Relaxed structures: BaAuAs

In BaAuAs, a fraction x of the Au atoms was replaced by Pt. Every composition used one cell of 9 atoms with 3 of these sites, and the atoms and the lattice relaxed.

BaAuAs (P-6m2), relaxed in OFR2 (VASP):
{"group": "P-6m2", "cell": {"a": 4.51, "c": 4.548}, "sites": [["As", "1d", "1/3", "2/3", 0.5], ["Au", "1f", "2/3", "1/3", 0.5], ["Ba", "1a", 0, 0, 0]]}

BaAuAs (P-6m2), relaxed in r2SCAN+D3(BJ) (our DFT code):
{"group": "P-6m2", "cell": {"a": 4.527, "c": 4.571}, "sites": [["As", "1f", "2/3", "1/3", 0.5], ["Au", "1d", "1/3", "2/3", 0.5], ["Ba", "1a", 0, 0, 0]]}

BaAuAs (P-6m2), relaxed in HSE12 (our DFT code):
{"group": "P-6m2", "cell": {"a": 4.538, "c": 4.619}, "sites": [["As", "1d", "1/3", "2/3", 0.5], ["Au", "1f", "2/3", "1/3", 0.5], ["Ba", "1a", 0, 0, 0]]}

BaAuAs (P-6m2), relaxed in optB88-vdW (SIESTA):
{"group": "P-6m2", "cell": {"a": 4.629, "c": 4.568}, "sites": [["As", "1f", "2/3", "1/3", 0.5], ["Au", "1d", "1/3", "2/3", 0.5], ["Ba", "1a", 0, 0, 0]]}

Ba3PtAu2As3 (R32), relaxed in PBEsol (our DFT code):
{"group": "R32", "cell": {"a": 7.652, "c": 13.956}, "sites": [["As", "9e", 0, 0.3249, 0.5], ["Au", "6c", 0, 0, 0.1653], ["Ba", "9d", 0, 0.6626, 0], ["Pt", "3b", 0, 0, 0.5]]}

Ba3PtAu2As3 (R32), relaxed in OFR2 (VASP):
{"group": "R32", "cell": {"a": 7.675, "c": 13.934}, "sites": [["As", "9e", 0, 0.3249, 0.5], ["Au", "6c", 0, 0, 0.1652], ["Ba", "9d", 0, 0.6626, 0], ["Pt", "3b", 0, 0, 0.5]]}

Ba3PtAu2As3 (R32), relaxed in r2SCAN+D3(BJ) (our DFT code):
{"group": "R32", "cell": {"a": 7.696, "c": 14.014}, "sites": [["As", "9d", 0, 0.3244, 0], ["Au", "6c", 0, 0, 0.3347], ["Ba", "9e", 0, 0.6629, 0.5], ["Pt", "3a", 0, 0, 0]]}

Ba3PtAu2As3 (R32), relaxed in HSE06 (our DFT code):
{"group": "R32", "cell": {"a": 7.721, "c": 14.162}, "sites": [["As", "9d", 0, 0.324, 0], ["Au", "6c", 0, 0, 0.3347], ["Ba", "9e", 0, 0.6622, 0.5], ["Pt", "3a", 0, 0, 0]]}

Ba3PtAu2As3 (R32), relaxed in HSE12 (our DFT code):
{"group": "R32", "cell": {"a": 7.714, "c": 14.147}, "sites": [["As", "9d", 0, 0.3242, 0], ["Au", "6c", 0, 0, 0.3348], ["Ba", "9e", 0, 0.6622, 0.5], ["Pt", "3a", 0, 0, 0]]}

Ba3PtAu2As3 (R32), relaxed in optB88-vdW (SIESTA):
{"group": "R32", "cell": {"a": 7.883, "c": 13.942}, "sites": [["As", "9d", 0, 0.3237, 0], ["Au", "6c", 0, 0, 0.3353], ["Ba", "9e", 0, 0.662, 0.5], ["Pt", "3a", 0, 0, 0]]}

Ba3Pt2AuAs3 (R32), relaxed in PBEsol (our DFT code):
{"group": "R32", "cell": {"a": 7.541, "c": 14.101}, "sites": [["As", "9e", 0, 0.3424, 0.5], ["Au", "3b", 0, 0, 0.5], ["Ba", "9d", 0, 0.6697, 0], ["Pt", "6c", 0, 0, 0.1676]]}

Ba3Pt2AuAs3 (R32), relaxed in OFR2 (VASP):
{"group": "R32", "cell": {"a": 7.562, "c": 14.094}, "sites": [["As", "9d", 0, 0.3423, 0], ["Au", "3a", 0, 0, 0], ["Ba", "9e", 0, 0.6697, 0.5], ["Pt", "6c", 0, 0, 0.3323]]}

Ba3Pt2AuAs3 (R32), relaxed in HSE06 (our DFT code):
{"group": "R32", "cell": {"a": 7.581, "c": 14.392}, "sites": [["As", "9d", 0, 0.343, 0], ["Au", "3a", 0, 0, 0], ["Ba", "9e", 0, 0.6702, 0.5], ["Pt", "6c", 0, 0, 0.3324]]}

BaPtAs (P-6m2), relaxed in OFR2 (VASP):
{"group": "P-6m2", "cell": {"a": 4.31, "c": 4.731}, "sites": [["As", "1d", "1/3", "2/3", 0.5], ["Ba", "1a", 0, 0, 0], ["Pt", "1f", "2/3", "1/3", 0.5]]}

BaPtAs (P-6m2), relaxed in r2SCAN+D3(BJ) (our DFT code):
{"group": "P-6m2", "cell": {"a": 4.315, "c": 4.763}, "sites": [["As", "1f", "2/3", "1/3", 0.5], ["Ba", "1a", 0, 0, 0], ["Pt", "1d", "1/3", "2/3", 0.5]]}

BaPtAs (P-6m2), relaxed in HSE12 (our DFT code):
{"group": "P-6m2", "cell": {"a": 4.309, "c": 4.835}, "sites": [["As", "1d", "1/3", "2/3", 0.5], ["Ba", "1a", 0, 0, 0], ["Pt", "1f", "2/3", "1/3", 0.5]]}
